Crystal record: Nb4MoW3B4 (Cm)

Nb4MoW3B4 was built from TaMoB (Cmcm) by replacing Ta by Nb, then replacing 75% of the Mo by W in an ordered pattern.

How was it computed?
VASP relaxed the cell in r2SCAN, with PBE PAW potentials (B, Nb_sv, Mo_sv, W_sv), a 520 eV cutoff, Gaussian smearing of 0.1 eV. A copy was also relaxed with the machine-learned potential PET-MAD-S 1.6.

Computing times, on virtual CPUs of a shared Intel Xeon server
Method | k-points | One run
r2SCAN (VASP) | 7×7×4 | 3.6 min on 6 CPUs
TM (VASP) | 7×7×4 | 29 min on 4 CPUs
PET-MAD-S 1.6 | n/a | under 1 s on 1 CPU
One run is the wall time to compute the 12-atom cell from scratch, at fixed geometry with those k-points, plus any analysis of its bands, orbitals and charges, which differs between methods.

The density of states is a broadened average over interpolated bands, and can be 20% or more from the value at the Fermi level itself.

Where are the atoms?
Monoclinic, Cm (No. 8), with a = 6.518 Å, b = 6.354 Å, c = 7.659 Å, β = 102.2°
B 4b (0.108, 0.250, 0.932), 2a (0.142, 0, 0.068), 2a (0.642, 0, 0.069)
W 4b (0.025, 1/4, 0.599), 2a (0.725, 0, 0.401)
Mo 2a (0.225, 0, 0.401)
Nb 4b (0.418, 1/4, 0.172), 2a (0.332, 0, 0.828), 2a (0.832, 0, 0.828)

What does the calculation predict?
Formation energy (eV/atom): r2SCAN gives −0.559, PET-MAD-S 1.6 gives −0.551
Volume per atom (Å³): r2SCAN gives 12.92, PET-MAD-S 1.6 gives 12.90
Bulk modulus (GPa): PET-MAD-S 1.6 gives 233
Density of states within 0.4 eV of E_F (states/eV per atom): r2SCAN gives 0.30

It has no band gap in r2SCAN, and the states at the Fermi level are mainly Nb d and W d.

What is known of its stability?
At 0 K, PET-MAD-S 1.6 finds no imaginary vibration in a supercell of 48 atoms.